Relaxed structures: HfNbCN

In HfNbCN, every Hf atom was replaced by V or Zr. Each began in the structure of HfNbCN, and the atoms and the lattice relaxed within its symmetry.

VNbCN (P3m1), held on the lattice of HfNbCN, relaxed in PBEsol (our DFT code):
{"group": "P3m1", "cell": {"a": 3.103, "c": 5.389}, "sites": [["C", "1a", 0, 0, 0.5122], ["N", "1a", 0, 0, 0.9915], ["Nb", "1b", "1/3", "2/3", 0.2564], ["V", "1c", "2/3", "1/3", 0.74]]}

VNbCN (P3m1), held on the lattice of HfNbCN, relaxed in PBE (VASP):
{"group": "P3m1", "cell": {"a": 3.127, "c": 5.436}, "sites": [["C", "1a", 0, 0, 0.5113], ["N", "1a", 0, 0, 0.993], ["Nb", "1b", "1/3", "2/3", 0.2572], ["V", "1c", "2/3", "1/3", 0.7385]]}

VNbCN (P3m1), held on the lattice of HfNbCN, relaxed in r2SCAN (our DFT code):
{"group": "P3m1", "cell": {"a": 3.119, "c": 5.437}, "sites": [["C", "1a", 0, 0, 0.5124], ["N", "1a", 0, 0, 0.9924], ["Nb", "1b", "1/3", "2/3", 0.257], ["V", "1c", "2/3", "1/3", 0.7381]]}
